Relaxed structures: Fe3CoMn2

Biaxial strain was applied to Fe3CoMn2 in the (001) plane. Positive strain is tensile. Indices refer to the conventional cell of the ordered crystal (C2/m). On the tetragonal axes of the simpler crystal in which Co and Mn aren't told apart, (001) is of the type {111}. The atoms and the rest of the lattice relaxed, so that the only stress is the imposed one.

Fe3CoMn2 (C2/m), -1.6% biaxial strain in the (001) plane, spin-polarized, relaxed in PBEsol (doubtful):
{"group": "C2/m", "cell": {"a": 7.67, "b": 3.38, "c": 4.933, "beta": 107.96}, "sites": [["Co", "2d", 0, 0.5, 0.5], ["Fe", "2b", 0, 0.5, 0], ["Fe", "4i", 0.1658, 0, 0.3302], ["Mn", "4i", 0.1648, 0, 0.828]]}

Fe3CoMn2 (C2/m), -0.8% biaxial strain in the (001) plane, spin-polarized, relaxed in PBEsol (doubtful):
{"group": "C2/m", "cell": {"a": 7.732, "b": 3.407, "c": 4.919, "beta": 108.49}, "sites": [["Co", "2d", 0, 0.5, 0.5], ["Fe", "2b", 0, 0.5, 0], ["Fe", "4i", 0.1657, 0, 0.3302], ["Mn", "4i", 0.1645, 0, 0.8275]]}

Fe3CoMn2 (C2/m), +0.8% biaxial strain in the (001) plane, spin-polarized, relaxed in PBEsol (doubtful):
{"group": "C2/m", "cell": {"a": 7.858, "b": 3.462, "c": 4.898, "beta": 109.65}, "sites": [["Co", "2d", 0, 0.5, 0.5], ["Fe", "2b", 0, 0.5, 0], ["Fe", "4i", 0.1655, 0, 0.3306], ["Mn", "4i", 0.164, 0, 0.827]]}

Fe3CoMn2 (C2/m), +1.6% biaxial strain in the (001) plane, spin-polarized, relaxed in PBEsol (doubtful):
{"group": "C2/m", "cell": {"a": 7.92, "b": 3.489, "c": 4.89, "beta": 110.28}, "sites": [["Co", "2d", 0, 0.5, 0.5], ["Fe", "2b", 0, 0.5, 0], ["Fe", "4i", 0.1655, 0, 0.3309], ["Mn", "4i", 0.1638, 0, 0.8268]]}

Fe3CoMn2 (C2/m), +1.6% biaxial strain in the (001) plane, other dimensions held, spin-polarized, relaxed in PBEsol (doubtful):
{"group": "C2/m", "cell": {"a": 7.92, "b": 3.489, "c": 4.917, "beta": 109.35}, "sites": [["Co", "2d", 0, 0.5, 0.5], ["Fe", "2b", 0, 0.5, 0], ["Fe", "4i", 0.1654, 0, 0.3304], ["Mn", "4i", 0.1636, 0, 0.8263]]}
